Relaxed structures: Hf2Si3C5

Biaxial strain was applied to Hf2Si3C5 in the (11-20) plane. Positive strain is tensile. Indices refer to the conventional cell of the ordered crystal (P3m1). The atoms and the rest of the lattice relaxed, so that the only stress is the imposed one.

Hf2Si3C5 (P3m1), relaxed in PBEsol (VASP):
{"group": "P3m1", "cell": {"a": 3.257, "c": 13.532}, "sites": [["C", "1a", 0, 0, 0.5422], ["C", "1a", 0, 0, 0.9471], ["C", "1b", "1/3", "2/3", 0.1756], ["C", "1b", "1/3", "2/3", 0.7228], ["C", "1c", "2/3", "1/3", 0.3586], ["Hf", "1a", 0, 0, 0.7872], ["Hf", "1b", "1/3", "2/3", 0.0118], ["Si", "1a", 0, 0, 0.4015], ["Si", "1b", "1/3", "2/3", 0.5861], ["Si", "1c", "2/3", "1/3", 0.2171]]}

Hf2Si3C5 (P3m1), +1% biaxial strain in the (11-20) plane, relaxed in PBEsol (VASP):
{"group": "Cm", "cell": {"a": 5.697, "b": 3.238, "c": 13.668, "beta": 90.0}, "sites": [["C", "2a", 0.0073, 0, 0.0531], ["C", "2a", 0.1617, 0.5, 0.8246], ["C", "2a", 0.1671, 0.5, 0.2774], ["C", "2a", 0.3308, 0, 0.6416], ["C", "2a", 0.499, 0.5, 0.458], ["Hf", "2a", 0.175, 0.5, 0.988], ["Hf", "2a", 0.4987, 0.5, 0.2126], ["Si", "2a", 0.1663, 0.5, 0.4138], ["Si", "2a", 0.3293, 0, 0.7826], ["Si", "2a", 0.4981, 0.5, 0.5983]]}

Hf2Si3C5 (P3m1), +2% biaxial strain in the (11-20) plane, relaxed in PBEsol (VASP):
{"group": "Cm", "cell": {"a": 5.754, "b": 3.221, "c": 13.803, "beta": 90.0}, "sites": [["C", "2a", 0.0093, 0, 0.0532], ["C", "2a", 0.159, 0.5, 0.8248], ["C", "2a", 0.1683, 0.5, 0.2776], ["C", "2a", 0.3296, 0, 0.6416], ["C", "2a", 0.4992, 0.5, 0.4582], ["Hf", "2a", 0.1784, 0.5, 0.988], ["Hf", "2a", 0.4984, 0.5, 0.2125], ["Si", "2a", 0.1667, 0.5, 0.4137], ["Si", "2a", 0.327, 0, 0.7824], ["Si", "2a", 0.4973, 0.5, 0.5981]]}

Hf2Si3C5 (P3m1), +3% biaxial strain in the (11-20) plane, relaxed in PBEsol (VASP):
{"group": "Cm", "cell": {"a": 5.81, "b": 3.207, "c": 13.938, "beta": 90.0}, "sites": [["C", "2a", 0.0092, 0, 0.0533], ["C", "2a", 0.1577, 0.5, 0.825], ["C", "2a", 0.1695, 0.5, 0.2776], ["C", "2a", 0.3294, 0, 0.6417], ["C", "2a", 0.4997, 0.5, 0.4583], ["Hf", "2a", 0.1796, 0.5, 0.9881], ["Hf", "2a", 0.4981, 0.5, 0.2124], ["Si", "2a", 0.1673, 0.5, 0.4135], ["Si", "2a", 0.3256, 0, 0.7821], ["Si", "2a", 0.4972, 0.5, 0.5979]]}

Hf2Si3C5 (P3m1), +3% biaxial strain in the (11-20) plane, other dimensions held, relaxed in PBEsol (VASP):
{"group": "Cm", "cell": {"a": 5.81, "b": 3.257, "c": 13.938, "beta": 90.0}, "sites": [["C", "2a", 0.0005, 0, 0.4579], ["C", "2a", 0.0034, 0, 0.0531], ["C", "2a", 0.1619, 0.5, 0.8254], ["C", "2a", 0.1687, 0.5, 0.2769], ["C", "2a", 0.3317, 0, 0.6417], ["Hf", "2a", 0.1729, 0.5, 0.9889], ["Hf", "2a", 0.4988, 0.5, 0.2127], ["Si", "2a", 0.1675, 0.5, 0.4131], ["Si", "2a", 0.3291, 0, 0.7825], ["Si", "2a", 0.4988, 0.5, 0.5979]]}
